Relaxed structures: LiTaIrAl

In LiTaIrAl, every Al atom was replaced by Ga or In. Each began in the structure of LiTaIrAl, and the atoms and the lattice relaxed within its symmetry.

LiTaIrAl (F-43m), relaxed in vdW-DF-cx (SIESTA):
{"group": "F-43m", "cell": {"a": 6.135}, "sites": [["Al", "4d", 0.25, 0.25, 0.75], ["Ir", "4b", 0, 0, 0.5], ["Li", "4a", 0, 0, 0], ["Ta", "4c", 0.25, 0.25, 0.25]]}

LiTaIrGa (F-43m), relaxed in vdW-DF-cx (SIESTA):
{"group": "F-43m", "cell": {"a": 6.127}, "sites": [["Ga", "4d", 0.25, 0.25, 0.75], ["Ir", "4b", 0, 0, 0.5], ["Li", "4a", 0, 0, 0], ["Ta", "4c", 0.25, 0.25, 0.25]]}

LiTaIrIn (F-43m), relaxed in vdW-DF-cx (SIESTA):
{"group": "F-43m", "cell": {"a": 6.318}, "sites": [["In", "4d", 0.25, 0.25, 0.75], ["Ir", "4b", 0, 0, 0.5], ["Li", "4a", 0, 0, 0], ["Ta", "4c", 0.25, 0.25, 0.25]]}

LiTaIrGa (F-43m), held on the lattice of LiTaIrAl, relaxed in r2SCAN (VASP):
{"group": "F-43m", "cell": {"a": 6.13}, "sites": [["Ga", "4d", 0.25, 0.25, 0.75], ["Ir", "4b", 0, 0, 0.5], ["Li", "4a", 0, 0, 0], ["Ta", "4c", 0.25, 0.25, 0.25]]}

LiTaIrGa (F-43m), held on the lattice of LiTaIrAl, relaxed in PBEsol (Quantum ESPRESSO):
{"group": "F-43m", "cell": {"a": 6.104}, "sites": [["Ga", "4d", 0.25, 0.25, 0.75], ["Ir", "4b", 0, 0, 0.5], ["Li", "4a", 0, 0, 0], ["Ta", "4c", 0.25, 0.25, 0.25]]}

LiTaIrGa (F-43m), held on the lattice of LiTaIrAl, relaxed in vdW-DF-cx (SIESTA):
{"group": "F-43m", "cell": {"a": 6.136}, "sites": [["Ga", "4d", 0.25, 0.25, 0.75], ["Ir", "4b", 0, 0, 0.5], ["Li", "4a", 0, 0, 0], ["Ta", "4c", 0.25, 0.25, 0.25]]}
